Relaxed structures: GdTaO4

In GdTaO4, one Gd atom in 4 was replaced by Zr or Hf. All runs used one cell of 24 atoms, in which the atoms and the lattice relaxed.

Zr substituting for Gd in GdTaO4 (C2/c), 1 in 4, spin-polarized, relaxed in PBEsol:
24
Lattice="-0.2138 -5.4407 -3.8577 -0.2138 5.4407 -3.8577 6.8887 0 -0.0376" pbc="T T T"
O 3.915 -0.318 -6.918
Ta 2.209 1.082 -6.765
O 0.503 -0.318 -6.612
O 1.923 -2.33 -5.32
O 5.383 3.114 -5.174
Gd 4.017 -1.445 -4.853
O 2.384 0.418 -4.906
Ta 0.599 -1.069 -4.803
Gd 0.615 3.996 -4.819
O 5.752 0.277 -4.713
O 6.138 -2.326 -4.536
O 2.709 3.111 -4.352
O 0.421 2.229 -3.274
O 3.77 -3.11 -3.237
O 0.866 -0.287 -3.018
Gd 5.867 -4.005 -2.926
Ta 5.867 1.059 -2.926
Zr 2.423 1.466 -2.907
O 3.98 -0.287 -2.797
O 1.076 -3.11 -2.578
O 4.425 2.229 -2.54
O 5.983 0.277 -1.14
Ta 4.247 -1.069 -1.011
O 2.462 0.418 -0.908

Zr substituting for Gd in GdTaO4 (C2/c), 1 in 4, spin-polarized, relaxed in r2SCAN:
24
Lattice="-0.2098 -5.4672 -3.8604 -0.2098 5.4672 -3.8604 6.9439 0 -0.0478" pbc="T T T"
O 3.949 -0.32 -6.938
Ta 2.237 1.107 -6.774
O 0.525 -0.32 -6.609
O 1.942 -2.307 -5.304
O 5.433 3.127 -5.159
Gd 4.056 -1.449 -4.871
O 2.424 0.444 -4.925
Ta 0.593 -1.076 -4.799
Gd 0.628 4.018 -4.815
O 5.821 0.27 -4.745
O 6.194 -2.34 -4.576
O 2.741 3.16 -4.383
O 0.479 2.219 -3.32
O 3.809 -3.133 -3.236
O 0.908 -0.317 -3.034
Gd 5.919 -4.038 -2.937
Ta 5.919 1.073 -2.937
Zr 2.447 1.475 -2.913
O 3.985 -0.317 -2.793
O 1.085 -3.133 -2.59
O 4.414 2.219 -2.506
O 6.016 0.27 -1.13
Ta 4.3 -1.076 -1.028
O 2.469 0.444 -0.902

Hf substituting for Gd in GdTaO4 (C2/c), 1 in 4, spin-polarized, relaxed in PBEsol:
24
Lattice="-0.2115 -5.4299 -3.8504 -0.2115 5.4299 -3.8504 6.8889 0 -0.0418" pbc="T T T"
O 3.901 -0.313 -6.91
Ta 2.213 1.089 -6.754
O 0.525 -0.313 -6.597
O 1.932 -2.321 -5.324
O 5.385 3.095 -5.154
Gd 4.022 -1.441 -4.854
O 2.391 0.442 -4.886
Ta 0.6 -1.069 -4.784
Gd 0.616 3.989 -4.803
O 5.763 0.262 -4.715
O 6.141 -2.335 -4.545
O 2.706 3.108 -4.333
O 0.444 2.207 -3.266
O 3.774 -3.093 -3.225
O 0.89 -0.284 -3.003
Gd 5.869 -4.002 -2.924
Ta 5.869 1.048 -2.924
Hf 2.425 1.467 -2.903
O 3.96 -0.284 -2.804
O 1.075 -3.093 -2.582
O 4.405 2.207 -2.541
O 5.975 0.262 -1.134
Ta 4.249 -1.069 -1.023
O 2.458 0.442 -0.921

Hf substituting for Gd in GdTaO4 (C2/c), 1 in 4, spin-polarized, relaxed in r2SCAN:
24
Lattice="-0.2051 -5.4524 -3.8435 -0.2051 5.4524 -3.8435 6.966 0 -0.0574" pbc="T T T"
O 3.959 -0.313 -6.922
Ta 2.253 1.119 -6.748
O 0.547 -0.313 -6.573
O 1.961 -2.299 -5.288
O 5.462 3.108 -5.124
Gd 4.076 -1.445 -4.866
O 2.458 0.467 -4.896
Ta 0.602 -1.087 -4.771
Gd 0.636 4.008 -4.785
O 5.846 0.266 -4.737
O 6.215 -2.345 -4.585
O 2.75 3.154 -4.364
O 0.513 2.195 -3.288
O 3.829 -3.113 -3.219
O 0.94 -0.316 -3.021
Gd 5.941 -4.029 -2.933
Ta 5.941 1.07 -2.933
Hf 2.458 1.462 -2.904
O 3.977 -0.316 -2.787
O 1.088 -3.113 -2.589
O 4.403 2.195 -2.52
O 6.036 0.266 -1.128
Ta 4.315 -1.087 -1.037
O 2.459 0.467 -0.912
